Crystal record: Cd4S2TeSe (I-42m)

This crystal was derived from Cd2SSe (P-4m2; itself made from CdSe by substitution) by replacing 50% of the Se by Te in an ordered pattern.

VASP relaxed the cell in PBEsol, with PBE PAW potentials (S, Se, Cd, Te), a 450 eV cutoff, Gaussian smearing of 0.02 eV. That geometry also served for the hybrid HSE06@PBE (GPAW). A copy was also relaxed with the machine-learned potential PET-OMat-S+D3(BJ).

Computing times, on virtual CPUs of a shared server
Method | k-points | One run
PBEsol (VASP) | 5×5×5 | not given
GLLB-SC (GPAW) | 5×5×5 | 2.6 min on 2 CPUs
HSE06@PBE (GPAW) | 3×3×3 | 3.5 min on 2 CPUs
PET-OMat-S+D3(BJ) | n/a | under 1 s on 1 CPU
One run is the wall time to compute the 8-atom cell from scratch, at fixed geometry with those k-points, plus any analysis of its bands, orbitals and charges, which differs between methods.

Spin-orbit coupling is left out of the properties listed below, though the crystal holds Te. The formation energy's elemental references include the S8 molecule.

data_Cd4S2TeSe
_symmetry_space_group_name_H-M 'I-42m'
_symmetry_Int_Tables_number 121
_cell_length_a 6.065
_cell_length_b 6.065
_cell_length_c 12.099
_cell_angle_alpha 90
_cell_angle_beta 90
_cell_angle_gamma 90
loop_
_atom_site_label
_atom_site_fract_x
_atom_site_fract_y
_atom_site_fract_z
S1 0 0.5 0.25
Te1 0 0 0
Se1 0 0 0.5
Cd1 0.2396 0.2396 0.3645

At 0 K, PBEsol finds no imaginary vibration at the zone centre.

Band gap (eV): PBEsol gives 0.58, HSE06@PBE gives 1.46
Formation energy (eV/atom): PBEsol gives −0.522, PET-OMat-S+D3(BJ) gives −0.549
Volume per atom (Å³): PBEsol gives 27.82, PET-OMat-S+D3(BJ) gives 28.27
Bulk modulus (GPa): PBEsol gives 53, PET-OMat-S+D3(BJ) gives 51
Harmonic-mean electron mass (m_e): PBEsol gives 0.070
Harmonic-mean hole mass (m_e): PBEsol gives 0.18

In PBEsol the gap is direct in this ordered cell; the valence edge is mainly Te p, Se p and S p; the conduction edge is mainly Cd s and S s.